Relaxed structures: SnSi3Ge4

One point defect at a time was put into SnSi3Ge4: Si vacancy (site 1 of 6); Sn vacancy (site 2 of 2). The perfect cell has 32 atoms. Its lattice was held, and the atoms relaxed.

SnSi3Ge4 (Pm), relaxed in r2SCAN:
{"group": "Pm", "cell": {"a": 6.973, "b": 4.022, "c": 13.34, "beta": 100.09}, "sites": [["Ge", "1a", 0.064, 0, 0.1867], ["Ge", "1a", 0.3104, 0, 0.9393], ["Ge", "1a", 0.5446, 0, 0.6922], ["Ge", "1a", 0.8291, 0, 0.4328], ["Ge", "1b", 0.0785, 0.5, 0.682], ["Ge", "1b", 0.2913, 0.5, 0.4247], ["Ge", "1b", 0.5616, 0.5, 0.1889], ["Ge", "1b", 0.8178, 0.5, 0.9532], ["Si", "1a", 0.0032, 0, 0.0055], ["Si", "1a", 0.2467, 0, 0.752], ["Si", "1a", 0.7527, 0, 0.2476], ["Si", "1b", 0.0036, 0.5, 0.4958], ["Si", "1b", 0.2456, 0.5, 0.2449], ["Si", "1b", 0.4978, 0.5, 0.0031], ["Sn", "1a", 0.4971, 0, 0.4958], ["Sn", "1b", 0.7562, 0.5, 0.7555]]}

SnSi3Ge4 (Pm), relaxed in PBEsol:
{"group": "Pm", "cell": {"a": 6.96, "b": 4.018, "c": 13.319, "beta": 100.11}, "sites": [["Ge", "1a", 0.0641, 0, 0.1867], ["Ge", "1a", 0.3102, 0, 0.9394], ["Ge", "1a", 0.5447, 0, 0.6924], ["Ge", "1a", 0.8292, 0, 0.4326], ["Ge", "1b", 0.0792, 0.5, 0.6818], ["Ge", "1b", 0.2911, 0.5, 0.4246], ["Ge", "1b", 0.5617, 0.5, 0.1889], ["Ge", "1b", 0.8176, 0.5, 0.9536], ["Si", "1a", 0.0031, 0, 0.0055], ["Si", "1a", 0.2463, 0, 0.7522], ["Si", "1a", 0.7526, 0, 0.2474], ["Si", "1b", 0.0032, 0.5, 0.4958], ["Si", "1b", 0.2457, 0.5, 0.2445], ["Si", "1b", 0.4972, 0.5, 0.003], ["Sn", "1a", 0.4971, 0, 0.4959], ["Sn", "1b", 0.757, 0.5, 0.7557]]}

A neutral Si vacancy (site 1 of 6) in SnSi3Ge4 (Pm), 32-atom cell, relaxed in r2SCAN:
31
Lattice="0 8.0438 0 6.9733 -4.0219 -0.0032 -4.6429 0 -13.132" pbc="T T T"
Ge -3.561 1.897 -12.734
Ge -3.561 6.147 -12.734
Ge 0.036 0 -12.364
Ge -0.154 4.022 -12.307
Sn 3.4 -2.059 -10.082
Sn 3.4 2.059 -10.082
Si 0.018 0 -9.9
Si -0.043 4.022 -9.874
Ge -2.208 0 -9.127
Ge -2.294 4.022 -9.121
Ge 1.021 -2.017 -8.972
Ge 1.021 2.017 -8.972
Sn -2.307 0 -6.535
Sn 4.681 0 -6.461
Si 1.15 2.005 -6.51
Si 1.15 6.038 -6.51
Ge 2.216 4.022 -5.678
Ge 2.209 0 -5.631
Ge -1.002 1.972 -5.513
Ge -1.002 6.072 -5.513
Si 2.353 0 -3.179
Si 2.335 4.022 -3.245
Si -1.054 1.939 -3.11
Si -1.054 6.105 -3.11
Ge 3.564 -2.022 -2.486
Ge 3.564 2.022 -2.486
Ge 0.005 4.022 -2.472
Ge 0.154 0 -2.02
Si 3.489 -1.995 -0.062
Si 3.489 1.995 -0.062
Si 0.006 4.022 -0.099

A neutral Si vacancy (site 1 of 6) in SnSi3Ge4 (Pm), 32-atom cell, relaxed in PBEsol:
31
Lattice="0 8.0365 0 6.9598 -4.0182 -0.0048 -4.6308 0 -13.1095" pbc="T T T"
Ge -3.584 1.824 -12.759
Ge -3.584 6.212 -12.759
Ge 0.042 0 -12.359
Ge 0.007 4.018 -12.362
Sn 3.384 -2.065 -10.105
Sn 3.384 2.065 -10.105
Si 0.031 0 -9.898
Si -0.02 4.018 -9.906
Ge -2.199 0 -9.116
Ge -2.281 4.018 -9.145
Ge 1.016 -2.021 -8.958
Ge 1.016 2.021 -8.958
Sn 4.665 0 -6.48
Si 1.149 2.004 -6.504
Sn 4.65 4.018 -6.531
Si 1.149 6.032 -6.504
Ge 2.202 4.018 -5.651
Ge 2.193 0 -5.602
Ge -1.004 1.973 -5.487
Ge -1.004 6.064 -5.487
Si 2.325 4.018 -3.219
Si 2.336 0 -3.149
Si -1.056 1.93 -3.08
Si -1.056 6.106 -3.08
Ge 3.548 -2.017 -2.46
Ge 3.548 2.017 -2.46
Ge -0.003 4.018 -2.446
Ge 0.143 0 -1.932
Si 0.025 4.018 -0.067
Si 3.479 -2.008 -0.034
Si 3.479 2.008 -0.034

A neutral Sn vacancy (site 2 of 2) in SnSi3Ge4 (Pm), 32-atom cell, relaxed in r2SCAN:
31
Lattice="0 8.0438 0 6.9733 -4.0219 -0.0032 -4.6429 0 -13.132" pbc="T T T"
Si -4.588 0.024 -13.106
Si -1.11 2.011 -13.112
Si -4.588 3.998 -13.106
Ge -3.447 6.033 -12.459
Ge 0.07 0.001 -12.326
Ge -3.406 2.011 -12.258
Ge 0.07 4.021 -12.326
Si 0.008 0.064 -9.879
Si 0.008 3.958 -9.879
Sn -3.349 6.033 -9.839
Ge -2.329 0.446 -9.328
Ge -2.329 3.576 -9.328
Ge 1.147 2.011 -8.964
Ge 0.818 -2.011 -8.944
Sn -2.343 0.058 -6.678
Sn -2.343 3.964 -6.678
Si 1.128 2.011 -6.513
Si 1.082 6.033 -6.523
Ge 2.207 -0.01 -5.697
Ge 2.207 4.032 -5.697
Ge -1.048 2.011 -5.577
Ge -1.13 6.033 -5.628
Si 2.321 -0.007 -3.252
Si 2.321 4.029 -3.252
Si -1.132 2.011 -3.2
Si 5.823 2.011 -3.193
Ge 3.515 -2.011 -2.462
Ge 3.483 2.011 -2.451
Ge 0.024 0.015 -2.408
Ge 0.024 4.007 -2.408
Si 3.536 -2.011 -0.019

A neutral Sn vacancy (site 2 of 2) in SnSi3Ge4 (Pm), 32-atom cell, relaxed in PBEsol:
31
Lattice="0 8.0365 0 6.9598 -4.0182 -0.0048 -4.6308 0 -13.1095" pbc="T T T"
Si -1.096 -2.009 -13.107
Si -4.578 0.026 -13.061
Si -1.094 2.009 -13.072
Si -4.578 3.992 -13.061
Ge -3.435 6.027 -12.411
Ge 0.07 0.003 -12.27
Ge 0.07 4.015 -12.27
Ge -3.391 2.009 -12.202
Si -0.029 0.038 -9.821
Si -0.029 3.981 -9.821
Sn -3.337 6.027 -9.774
Ge -2.409 0.556 -9.38
Ge -2.409 3.462 -9.38
Ge 1.052 -2.009 -9.008
Ge 1.111 2.009 -8.963
Sn -2.345 0.05 -6.726
Sn -2.345 3.968 -6.726
Si 1.115 6.027 -6.552
Si 1.123 2.009 -6.516
Ge 2.203 -0.009 -5.679
Ge 2.203 4.027 -5.679
Ge -1.063 2.009 -5.574
Ge -1.104 6.027 -5.646
Si 5.826 -2.009 -3.195
Si 2.325 -0.005 -3.24
Si 5.819 2.009 -3.202
Si 2.325 4.023 -3.24
Ge 3.504 -2.009 -2.439
Ge 0.028 0.014 -2.394
Ge 3.48 2.009 -2.433
Ge 0.028 4.004 -2.394
